Hexagonal Sc4SnBiN2 from first principles

The starting structure is a calculated one from the Open Quantum Materials Database.

How was it computed?
Our DFT code relaxed the cell in r2SCAN, with our DFT code's soft PAW datasets, plane waves to 500 eV, Gaussian smearing of 0.1 eV. A copy was also relaxed with PBEsol (our DFT code) and the machine-learned potential PET-OMat-S.

Computing times, on virtual CPUs of a shared AMD EPYC server
Method | k-points | One run
r2SCAN (our DFT code) | 13×13×3 | 45 s on 1 CPU
r2SCAN (VASP) | 13×13×3 | not given
PBEsol (our DFT code) | 13×13×3 | 25 s on 1 CPU
r2SCAN+D3(BJ) (our DFT code) | 13×13×3 | 33 s on 1 CPU
HSE06 (our DFT code) | 12×12×3 | 66 s on 8 CPUs
HSE12s (our DFT code) | 12×12×3 | 46 s on 8 CPUs
PET-OMat-S | n/a | under 1 s on 1 CPU
One run is the wall time to compute the 8-atom cell from scratch, at fixed geometry with those k-points, plus any analysis of its bands, orbitals and charges, which differs between methods.

The density of states is a broadened average over interpolated bands, and can be 20% or more from the value at the Fermi level itself.

Where are the atoms?
The crystal is hexagonal (P-6m2). Its primitive cell in POSCAR format:
Sc4SnBiN2
1.0
3.3388 0 0
-1.6694 2.8915 0
0 0 14.3632
N Sc Sn Bi
2 4 1 1
Direct
0.6667 0.3333 0.2503
0.6667 0.3333 0.7497
0 0 0.329
0 0 0.671
0.3333 0.6667 0.1675
0.3333 0.6667 0.8325
0 0 0
0.3333 0.6667 0.5

What is known of its stability?
At 0 K, PBEsol finds no imaginary vibration at the zone centre.

What does the calculation predict?
Property | Method and value
Formation energy (eV/atom) | r2SCAN gives −1.358, PBEsol gives −1.354, PET-OMat-S gives −1.239
Volume per atom (Å³) | r2SCAN gives 17.33, PBEsol gives 16.89, PET-OMat-S gives 17.60
Bulk modulus (GPa) | PBEsol gives 112, PET-OMat-S gives 101
Density of states at E_F (states/eV per atom) | r2SCAN gives 0.45, PBEsol gives 0.45
Shear modulus (GPa) | PBEsol gives 67, PET-OMat-S gives 56
Debye temperature from elasticity (K) | PBEsol gives 412, PET-OMat-S gives 380

It has no band gap in r2SCAN, and the states at the Fermi level are mainly Sc d. It has none in HSE06 or HSE12s either.